Relaxed structures: SrPdRhGe2

One point defect at a time was put into SrPdRhGe2: Sr vacancy; Ge-on-Pd antisite. The perfect cell has 25 atoms. Its lattice was held, and the atoms relaxed.

SrPdRhGe2 (I-4m2), relaxed in PBEsol:
{"group": "I-4m2", "cell": {"a": 4.213, "c": 10.632}, "sites": [["Ge", "4e", 0, 0, 0.3725], ["Pd", "2c", 0, 0.5, 0.25], ["Rh", "2d", 0, 0.5, 0.75], ["Sr", "2a", 0, 0, 0]]}

SrPdRhGe2 (I-4m2), relaxed in r2SCAN+rVV10:
{"group": "I-4m2", "cell": {"a": 4.245, "c": 10.608}, "sites": [["Ge", "4e", 0, 0, 0.3715], ["Pd", "2c", 0, 0.5, 0.25], ["Rh", "2d", 0, 0.5, 0.75], ["Sr", "2a", 0, 0, 0]]}

A neutral Sr vacancy in SrPdRhGe2 (I-4m2), 25-atom cell, relaxed in r2SCAN:
{"group": "I-4", "cell": {"a": 9.539, "c": 10.669}, "sites": [["Ge", "4e", 0, 0, 0.3733], ["Ge", "8g", 0.0989, 0.2959, 0.1301], ["Ge", "8g", 0.0996, 0.2956, 0.8701], ["Pd", "2c", 0, 0.5, 0.25], ["Pd", "8g", 0.0992, 0.8003, 0.7482], ["Rh", "2d", 0, 0.5, 0.75], ["Rh", "8g", 0.0999, 0.7999, 0.2519], ["Sr", "8g", 0.1016, 0.3034, 0.5003]]}

A neutral Sr vacancy in SrPdRhGe2 (I-4m2), 25-atom cell, relaxed in PBEsol:
{"group": "I-4", "cell": {"a": 9.421, "c": 10.632}, "sites": [["Ge", "4f", 0, 0.5, 0.1252], ["Ge", "8g", 0.0983, 0.7953, 0.8774], ["Ge", "8g", 0.0992, 0.7952, 0.6226], ["Pd", "2a", 0, 0, 0], ["Pd", "8g", 0.0995, 0.3002, 0.4979], ["Rh", "2b", 0, 0, 0.5], ["Rh", "8g", 0.1002, 0.2996, 0.0024], ["Sr", "8g", 0.1009, 0.8032, 0.2503]]}

A neutral Sr vacancy in SrPdRhGe2 (I-4m2), 25-atom cell, relaxed in r2SCAN+rVV10:
{"group": "I-4", "cell": {"a": 9.492, "c": 10.608}, "sites": [["Ge", "4e", 0, 0, 0.3745], ["Ge", "8g", 0.0988, 0.2956, 0.1286], ["Ge", "8g", 0.0995, 0.2953, 0.8715], ["Pd", "2c", 0, 0.5, 0.25], ["Pd", "8g", 0.0992, 0.8002, 0.7483], ["Rh", "2d", 0, 0.5, 0.75], ["Rh", "8g", 0.0999, 0.7999, 0.2518], ["Sr", "8g", 0.1012, 0.3034, 0.5003]]}

A neutral Ge-on-Pd antisite in SrPdRhGe2 (I-4m2), 25-atom cell, relaxed in r2SCAN:
{"group": "I-4", "cell": {"a": 9.539, "c": 10.669}, "sites": [["Ge", "2b", 0, 0, 0.5], ["Ge", "4f", 0, 0.5, 0.6222], ["Ge", "8g", 0.0972, 0.8002, 0.1218], ["Ge", "8g", 0.1028, 0.7957, 0.3806], ["Pd", "8g", 0.1008, 0.2973, 0.996], ["Rh", "2a", 0, 0, 0], ["Rh", "8g", 0.1022, 0.3072, 0.4996], ["Sr", "2c", 0, 0.5, 0.25], ["Sr", "8g", 0.0999, 0.8006, 0.7483]]}

A neutral Ge-on-Pd antisite in SrPdRhGe2 (I-4m2), 25-atom cell, relaxed in PBEsol:
{"group": "I-4", "cell": {"a": 9.421, "c": 10.632}, "sites": [["Ge", "2b", 0, 0, 0.5], ["Ge", "4f", 0, 0.5, 0.6244], ["Ge", "8g", 0.097, 0.7995, 0.124], ["Ge", "8g", 0.1033, 0.7952, 0.3776], ["Pd", "8g", 0.1012, 0.2972, 0.9959], ["Rh", "2a", 0, 0, 0], ["Rh", "8g", 0.1014, 0.3066, 0.4996], ["Sr", "2c", 0, 0.5, 0.25], ["Sr", "8g", 0.0995, 0.8007, 0.7483]]}

A neutral Ge-on-Pd antisite in SrPdRhGe2 (I-4m2), 25-atom cell, relaxed in r2SCAN+rVV10:
{"group": "I-4", "cell": {"a": 9.492, "c": 10.608}, "sites": [["Ge", "2b", 0, 0, 0.5], ["Ge", "4f", 0, 0.5, 0.6232], ["Ge", "8g", 0.0971, 0.8001, 0.1232], ["Ge", "8g", 0.103, 0.7958, 0.3794], ["Pd", "8g", 0.101, 0.2971, 0.996], ["Rh", "2a", 0, 0, 0], ["Rh", "8g", 0.102, 0.3072, 0.4994], ["Sr", "2c", 0, 0.5, 0.25], ["Sr", "8g", 0.0998, 0.8006, 0.7483]]}
